Relaxed structures: K2SiF6

In K2SiF6, a fraction x of the K atoms was replaced by Cs. Every composition used one cell of 9 atoms with 2 of these sites, and the atoms and the lattice relaxed.

K2SiF6 (Fm-3m), relaxed in BLYP (VASP):
{"group": "Fm-3m", "cell": {"a": 8.343}, "sites": [["F", "24e", 0, 0, 0.2072], ["K", "8c", 0.25, 0.25, 0.25], ["Si", "4a", 0, 0, 0]]}

CsKSiF6 (F-43m), relaxed in BLYP (VASP):
{"group": "F-43m", "cell": {"a": 8.872}, "sites": [["Cs", "4c", 0.25, 0.25, 0.25], ["F", "24f", 0, 0, 0.1952], ["K", "4d", 0.25, 0.25, 0.75], ["Si", "4a", 0, 0, 0]]}

CsKSiF6 (F-43m), relaxed in r2SCAN (GPAW):
{"group": "F-43m", "cell": {"a": 8.598}, "sites": [["Cs", "4c", 0.25, 0.25, 0.25], ["F", "24f", 0, 0, 0.1986], ["K", "4d", 0.25, 0.25, 0.75], ["Si", "4a", 0, 0, 0]]}

CsKSiF6 (F-43m), relaxed in LDA (CP2K):
{"group": "F-43m", "cell": {"a": 8.343}, "sites": [["Cs", "4c", 0.25, 0.25, 0.25], ["F", "24f", 0, 0, 0.2029], ["K", "4d", 0.25, 0.25, 0.75], ["Si", "4a", 0, 0, 0]]}
